Relaxed structures: LaNiO3

In LaNiO3, every La atom was replaced by Y, Ce, Pr or Gd. Each began in the structure of LaNiO3, and the atoms and the lattice relaxed within its symmetry.

LaNiO3 (R-3c), relaxed in PBEsol (VASP):
{"group": "R-3c", "cell": {"a": 5.412, "c": 12.937}, "sites": [["La", "6a", 0, 0, 0.25], ["Ni", "6b", 0, 0, 0], ["O", "18e", 0, 0.4506, 0.25]]}

YNiO3 (R-3c), relaxed in PBEsol (VASP):
{"group": "R-3c", "cell": {"a": 5.356, "c": 12.265}, "sites": [["Ni", "6b", 0, 0, 0], ["O", "18e", 0, 0.4157, 0.25], ["Y", "6a", 0, 0, 0.25]]}

YNiO3 (R-3c), relaxed in r2SCAN (VASP):
{"group": "R-3c", "cell": {"a": 5.36, "c": 12.426}, "sites": [["Ni", "6b", 0, 0, 0], ["O", "18e", 0, 0.4178, 0.25], ["Y", "6a", 0, 0, 0.25]]}

CeNiO3 (R-3c), not the ground state, unstable to distortion according to a learned potential, relaxed in r2SCAN (VASP) (doubtful):
{"group": "R-3c", "cell": {"a": 5.454, "c": 12.758}, "sites": [["Ce", "6a", 0, 0, 0.25], ["Ni", "6b", 0, 0, 0], ["O", "18e", 0, 0.4134, 0.25]]}

PrNiO3 (R-3c), spin-polarized, relaxed in PBEsol (VASP):
{"group": "R-3c", "cell": {"a": 5.405, "c": 12.612}, "sites": [["Ni", "6b", 0, 0, 0], ["O", "18e", 0, 0.4214, 0.25], ["Pr", "6a", 0, 0, 0.25]]}

PrNiO3 (R-3c), spin-polarized, relaxed in r2SCAN (VASP) (doubtful):
{"group": "R-3c", "cell": {"a": 5.448, "c": 12.835}, "sites": [["Ni", "6b", 0, 0, 0], ["O", "18e", 0, 0.4203, 0.25], ["Pr", "6a", 0, 0, 0.25]]}

YNiO3 (R-3c), held on the lattice of LaNiO3, spin-polarized, relaxed in PBEsol (VASP):
{"group": "R-3c", "cell": {"a": 5.412, "c": 12.938}, "sites": [["Ni", "6b", 0, 0, 0], ["O", "18e", 0, 0.4134, 0.25], ["Y", "6a", 0, 0, 0.25]]}

YNiO3 (R-3c), held on the lattice of LaNiO3, spin-polarized, relaxed in r2SCAN (VASP) (doubtful):
{"group": "R-3c", "cell": {"a": 5.43, "c": 13.07}, "sites": [["Ni", "6b", 0, 0, 0], ["O", "18e", 0, 0.4127, 0.25], ["Y", "6a", 0, 0, 0.25]]}
